Relaxed structures: YSc6AlN8

A uniaxial stress strained YSc6AlN8 along [001]. Positive strain is tensile. Indices refer to the conventional cell of the ordered crystal (C2/m). On the tetragonal axes of the simpler crystal in which Y and Al aren't told apart, [001] is of the type <100>. The atoms and the rest of the lattice relaxed, so that the only stress is the imposed one.

YSc6AlN8 (C2/m), -0.8% uniaxial strain along [001], relaxed in PBE (VASP):
{"group": "C2/m", "cell": {"a": 10.125, "b": 4.574, "c": 8.907, "beta": 116.06}, "sites": [["Al", "2a", 0, 0, 0], ["N", "2b", 0, 0.5, 0], ["N", "2d", 0, 0.5, 0.5], ["N", "4i", 0.0011, 0, 0.7693], ["N", "4i", 0.2425, 0.5, 0.3698], ["N", "4i", 0.2452, 0, 0.1218], ["Sc", "4i", 0.0008, 0.5, 0.7578], ["Sc", "4i", 0.2468, 0.5, 0.1197], ["Sc", "4i", 0.2473, 0, 0.3688], ["Y", "2c", 0, 0, 0.5]]}

YSc6AlN8 (C2/m), +0.8% uniaxial strain along [001], relaxed in PBE (VASP):
{"group": "C2/m", "cell": {"a": 10.117, "b": 4.558, "c": 9.051, "beta": 116.52}, "sites": [["Al", "2a", 0, 0, 0], ["N", "2b", 0, 0.5, 0], ["N", "2d", 0, 0.5, 0.5], ["N", "4i", 0.0014, 0, 0.7683], ["N", "4i", 0.242, 0.5, 0.3691], ["N", "4i", 0.2436, 0, 0.1209], ["Sc", "4i", 0.001, 0.5, 0.7584], ["Sc", "4i", 0.2468, 0.5, 0.1196], ["Sc", "4i", 0.2469, 0, 0.3682], ["Y", "2c", 0, 0, 0.5]]}

YSc6AlN8 (C2/m), +1.6% uniaxial strain along [001], relaxed in PBE (VASP):
{"group": "C2/m", "cell": {"a": 10.113, "b": 4.55, "c": 9.123, "beta": 116.74}, "sites": [["Al", "2a", 0, 0, 0], ["N", "2b", 0, 0.5, 0], ["N", "2d", 0, 0.5, 0.5], ["N", "4i", 0.0016, 0, 0.7678], ["N", "4i", 0.2417, 0.5, 0.3687], ["N", "4i", 0.2428, 0, 0.1204], ["Sc", "4i", 0.0011, 0.5, 0.7587], ["Sc", "4i", 0.2467, 0.5, 0.1195], ["Sc", "4i", 0.2468, 0, 0.3678], ["Y", "2c", 0, 0, 0.5]]}

YSc6AlN8 (C2/m), +1.6% uniaxial strain along [001], other dimensions held, relaxed in PBE (VASP):
{"group": "C2/m", "cell": {"a": 10.152, "b": 4.566, "c": 9.123, "beta": 116.65}, "sites": [["Al", "2a", 0, 0, 0], ["N", "2b", 0, 0.5, 0], ["N", "2d", 0, 0.5, 0.5], ["N", "4i", 0.0013, 0, 0.7681], ["N", "4i", 0.2419, 0.5, 0.3687], ["N", "4i", 0.2434, 0, 0.1206], ["Sc", "4i", 0.0006, 0.5, 0.7586], ["Sc", "4i", 0.2468, 0.5, 0.1194], ["Sc", "4i", 0.2469, 0, 0.3677], ["Y", "2c", 0, 0, 0.5]]}
